Relaxed structures: Fe5Co2PdNi2

Hydrostatic pressure was applied to Fe5Co2PdNi2. The atoms and the lattice relaxed at each pressure.

Fe5Co2PdNi2 (P4/mmm), spin-polarized, unstable to distortion according to a learned potential, relaxed in PBE (GPAW):
{"group": "P4/mmm", "cell": {"a": 2.98, "c": 13.605}, "sites": [["Co", "2h", 0.5, 0.5, 0.2115], ["Fe", "1b", 0, 0, 0.5], ["Fe", "2g", 0, 0, 0.1177], ["Fe", "2g", 0, 0, 0.3101], ["Ni", "2h", 0.5, 0.5, 0.4057], ["Pd", "1c", 0.5, 0.5, 0]]}

Fe5Co2PdNi2 (P4/mmm), at 2 GPa, spin-polarized, relaxed in PBE (GPAW):
{"group": "P4/mmm", "cell": {"a": 2.969, "c": 13.557}, "sites": [["Co", "2h", 0.5, 0.5, 0.2115], ["Fe", "1b", 0, 0, 0.5], ["Fe", "2g", 0, 0, 0.1176], ["Fe", "2g", 0, 0, 0.31], ["Ni", "2h", 0.5, 0.5, 0.4056], ["Pd", "1c", 0.5, 0.5, 0]]}

Fe5Co2PdNi2 (P4/mmm), at 4 GPa, spin-polarized, relaxed in PBE (GPAW):
{"group": "P4/mmm", "cell": {"a": 2.959, "c": 13.512}, "sites": [["Co", "2h", 0.5, 0.5, 0.2114], ["Fe", "1b", 0, 0, 0.5], ["Fe", "2g", 0, 0, 0.1175], ["Fe", "2g", 0, 0, 0.31], ["Ni", "2h", 0.5, 0.5, 0.4056], ["Pd", "1c", 0.5, 0.5, 0]]}

Fe5Co2PdNi2 (P4/mmm), at 6 GPa, spin-polarized, relaxed in PBE (GPAW):
{"group": "P4/mmm", "cell": {"a": 2.949, "c": 13.475}, "sites": [["Co", "2h", 0.5, 0.5, 0.2114], ["Fe", "1b", 0, 0, 0.5], ["Fe", "2g", 0, 0, 0.1175], ["Fe", "2g", 0, 0, 0.31], ["Ni", "2h", 0.5, 0.5, 0.4056], ["Pd", "1c", 0.5, 0.5, 0]]}
